BaNb2P2O11 (R-3m)

This crystal was built from BaNb2V2O11 (R-3m) by replacing V by P.

Method
VASP relaxed the cell in PBE, with PBE PAW potentials (O, P, Nb_sv, Ba_sv), a 520 eV cutoff, Gaussian smearing of 0.02 eV. A copy was also relaxed with the machine-learned potential PET-OMat-S+D3(BJ).

Computing times, on virtual CPUs of a shared server
Method | k-points | One run
PBE (VASP) | 6×6×6 | 4.6 min on 2 CPUs
PET-OMat-S+D3(BJ) | n/a | under 1 s on 1 CPU
One run is the wall time to compute the 16-atom cell from scratch, at fixed geometry with those k-points, plus any analysis of its bands, orbitals and charges, which differs between methods.

A machine-learned potential finds that this structure, once disturbed, distorts and gains at least 7 meV per atom. The formation energy's elemental references include orthorhombic P.

Structure
data_BaNb2P2O11
_symmetry_space_group_name_H-M 'R-3m'
_symmetry_Int_Tables_number 166
_cell_length_a 5.335
_cell_length_b 5.335
_cell_length_c 29.542
_cell_angle_alpha 90
_cell_angle_beta 90
_cell_angle_gamma 120
loop_
_atom_site_label
_atom_site_fract_x
_atom_site_fract_y
_atom_site_fract_z
O1 0 0.5 0.5
O2 0.1746 0.3492 0.0856
O3 0 0 0.3492
P1 0 0 0.4006
Nb1 0 0 0.1295
Ba1 0 0 0

Properties
Property | Method and value
Band gap (eV) | PBE gives 2.07
Formation energy (eV/atom) | PBE gives −2.666
Volume per atom (Å³) | PBE gives 15.17, PET-OMat-S+D3(BJ) gives 15.01
Bulk modulus (GPa) | PET-OMat-S+D3(BJ) gives 80
Harmonic-mean electron mass (m_e) | PBE gives 0.756

In PBE the gap is direct; the valence edge is mainly O p; the conduction edge is mainly Nb d.

Experiment
The measured band gap is 3.55 eV (Cho et al., 2011), while PBE gives 2.07 eV.

Stability
At 0 K, PET-OMat-S+D3(BJ) finds it unstable, with imaginary vibration at the zone centre (down to 102i cm⁻¹).